EuGa2Ge4 (Cmcm)

The starting structure is Materials Project mp-1225812.

Method
VASP relaxed the atoms and the lattice in PBE+U, with PBE PAW potentials (Ga_d, Ge_d, Eu), a 520 eV cutoff, Gaussian smearing of 0.1 eV, U = 6 eV on Eu f and 7×7×2 k-points along the computed cell's own vectors. The spins are collinear and spin–orbit coupling is left out, so no moment has an orbital part. An atom's moment is the part within a sphere round it, so the atoms' moments needn't add up to the cell's. In a test, a search of spin orders like the one below ended with antiparallel spins for three in four known antiferromagnets, and with parallel ones for seven in eight ferromagnets.

Computing times, on virtual CPUs of a shared Intel Xeon server
Method | k-points | Work | Runs | Total CPU time
PBE+U (VASP) | 7×7×2 | 1 cell of 14 atoms, relaxed | 7 | 42 h
A total includes any relaxation, mostly from another method's geometry, and further runs for band edges, spin states, other properties or references, whose cells and meshes can differ.

The PBE+U formation energy is against the pure elements, each relaxed by the same method, and has no fitted corrections. In a test on known compounds, such values lay typically 0.05 eV per atom from measured enthalpies, and over 0.18 in one case of ten. It doesn't show whether the crystal is stable against other compounds.

Structure
The crystal is orthorhombic, Cmcm (No. 63), with a = 4.246 Å, b = 11.543 Å, c = 13.105 Å. These and the sites are of the conventional cell, and the computed one has 14 atoms.

Element | Site | Position | Spin moment in PBE+U (μB)
Ga | 8f | 0, 0.2543, 0.0480 | −0.01
Ge | 8f | 0, 0.4693, 0.0937 | −0.01
Ge | 8f | 0, 0.0724, 0.1546 | −0.01
Eu | 4c | 0, 0.1995, 3/4 | 6.75

Results
Net spin moment of the 14-atom cell: PBE+U gives 14.05 μB
Formation energy: PBE+U gives −0.230 eV/atom
Volume: PBE+U gives 22.94 Å³ per atom

In PBE+U the state given has parallel spins, and no gap or one of under 0.1 eV. Its spins started with sizes of 7 μB on Eu. The crystal was first relaxed from a start with parallel spins, and two other patterns of signs were then tried at that geometry. The first state is the one given. The nearest other had antiparallel spins that cancel, and lay within 1 meV per atom of Eu of it, above or below. So small a difference leaves the true order open. The relaxation kept the symmetry of the atoms and their starting spins. Any distortions of under 0.02 Å were then averaged out.

Experiment
The measured lattice constant a is 4.1571 Å (Carrillo-Cabrera et al., 2002), while PBE+U gives 4.246 Å. The measured lattice constant b is 11.268 Å (Carrillo-Cabrera et al., 2002), while PBE+U gives 11.543 Å. The measured lattice constant c is 13.155 Å (Carrillo-Cabrera et al., 2002), while PBE+U gives 13.105 Å.